Relaxed structures: CaZrPd4Bi2

Hydrostatic pressure was applied to CaZrPd4Bi2. The atoms and the lattice relaxed at each pressure.

CaZrPd4Bi2 (R-3m), at 2 GPa, relaxed in PBEsol (VASP):
{"group": "R-3m", "cell": {"a": 4.745, "c": 23.709}, "sites": [["Bi", "6c", 0, 0, 0.2464], ["Ca", "3b", 0, 0, 0.5], ["Pd", "6c", 0, 0, 0.1125], ["Pd", "6c", 0, 0, 0.3647], ["Zr", "3a", 0, 0, 0]]}

CaZrPd4Bi2 (R-3m), at 4 GPa, relaxed in PBEsol (VASP):
{"group": "R-3m", "cell": {"a": 4.723, "c": 23.482}, "sites": [["Bi", "6c", 0, 0, 0.2463], ["Ca", "3b", 0, 0, 0.5], ["Pd", "6c", 0, 0, 0.1137], ["Pd", "6c", 0, 0, 0.3655], ["Zr", "3a", 0, 0, 0]]}

CaZrPd4Bi2 (R-3m), at 8 GPa, relaxed in PBEsol (VASP):
{"group": "R-3m", "cell": {"a": 4.682, "c": 23.132}, "sites": [["Bi", "6c", 0, 0, 0.2463], ["Ca", "3b", 0, 0, 0.5], ["Pd", "6c", 0, 0, 0.1154], ["Pd", "6c", 0, 0, 0.3667], ["Zr", "3a", 0, 0, 0]]}
